Pd5Sn7 (I4mm)

The starting structure is a calculated one from the Alexandria database (agm002179590).

Our DFT code relaxed the cell in r2SCAN, with our DFT code's soft PAW datasets, plane waves to 500 eV, Gaussian smearing of 0.1 eV. A copy was also relaxed with the hybrid HSE06 (our DFT code) and PBEsol (our DFT code).

Computing times, on virtual CPUs of a shared Intel Xeon server
Method | k-points | One run
r2SCAN (our DFT code) | 6×6×6 | 3.2 min on 1 CPU
PBEsol (our DFT code) | 6×6×6 | 2.1 min on 1 CPU
MN15-L (VASP) | 6×6×6 | not given
r2SCAN+SOC (our DFT code) | 6×6×6 | 5.4 min on 2 CPUs
HSE06 (our DFT code) | 6×6×6 | 2.2 min on 12 CPUs
One run is the wall time to compute the 12-atom cell from scratch, at fixed geometry with those k-points, plus any analysis of its bands, orbitals and charges, which differs between methods.

HSE06 tends to make a metal's bands too wide and its moments too large, so a GGA is often nearer to measurement. The density of states is a broadened average over interpolated bands, and can be 20% or more from the value at the Fermi level itself.

Formation energy (eV/atom): r2SCAN gives −0.378, HSE06 gives −0.521, PBEsol gives −0.464
Volume per atom (Å³): r2SCAN gives 21.08, HSE06 gives 20.93, PBEsol gives 20.62
Bulk modulus (GPa): HSE06 gives 98, PBEsol gives 104
Density of states within 0.4 eV of E_F (states/eV per atom): r2SCAN gives 0.36, HSE06 gives 0.30, PBEsol gives 0.39
Shear modulus (GPa): HSE06 gives 35, PBEsol gives 33
Debye temperature from elasticity (K): HSE06 gives 238, PBEsol gives 234

It has no band gap in r2SCAN, and the states at the Fermi level are mainly Sn p and Pd d. It has none in HSE06 either.

At 0 K, r2SCAN finds no imaginary vibration at the zone centre.

The crystal is tetragonal (I4mm). Its primitive cell in extended XYZ format, in Å:
12
Lattice="-4.3723 -3.3077 4.3723 4.3723 -3.3077 -4.3723 4.3723 3.3077 4.3723" pbc="T T T"
Pd 0 -0.03 0
Pd 0 -4.354 2.138
Pd 2.138 -4.354 0
Pd 4.372 -1.046 2.235
Pd 2.235 -1.046 4.372
Sn 0 -2.601 0
Sn 0 -2.651 4.372
Sn 4.372 -2.651 0
Sn 1.884 0.095 1.884
Sn -2.489 -3.213 2.489
Sn 2.489 -3.213 2.489
Sn 2.489 -3.213 -2.489